Orthorhombic HfTiSiGe from first principles

HfTiSiGe was built from ZrTiSiGe (Pmm2; itself made from TiSi by substitution) by replacing Zr by Hf.

How was it computed?
PBE: plane-wave DFT (VASP), gave the structure

Computing times, on virtual CPUs of a shared server
Method | k-points | One run
PBE (VASP) | 10×5×8 | 3.4 min on 2 CPUs
r2SCAN (VASP) | 10×5×8 | 3 min on 6 CPUs
One run is the wall time to compute the 8-atom cell from scratch, at fixed geometry with those k-points, plus any analysis of its bands, orbitals and charges, which differs between methods.

A machine-learned potential finds that this structure, once disturbed, distorts and gains at least 194 meV per atom. The density of states is a broadened average over interpolated bands, and can be 20% or more from the value at the Fermi level itself.

What does the calculation predict?
Property | PBE
Formation energy (eV/atom) | −0.463
Volume per atom (Å³) | 17.01
Density of states at E_F (states/eV per atom) | 0.47

It has no band gap in PBE, and the states at the Fermi level are mainly Ti d and Hf d. The machine-learned potential SevenNet-0 has no result, as it relaxes the crystal to another structure.

Where are the atoms?
The crystal is orthorhombic (Pmm2). Its primitive cell in POSCAR format:
HfTiSiGe
1.0
3.7658 0 0
0 7.5232 0
0 0 4.8023
Si Ti Ge Hf
2 2 2 2
Direct
0 0.7397 0.5833
0 0.2603 0.5833
0.5 0.5 0.6035
0 0 0.9886
0.5 0.2413 0.0224
0.5 0.7587 0.0224
0 0.5 0.106
0.5 0 0.4966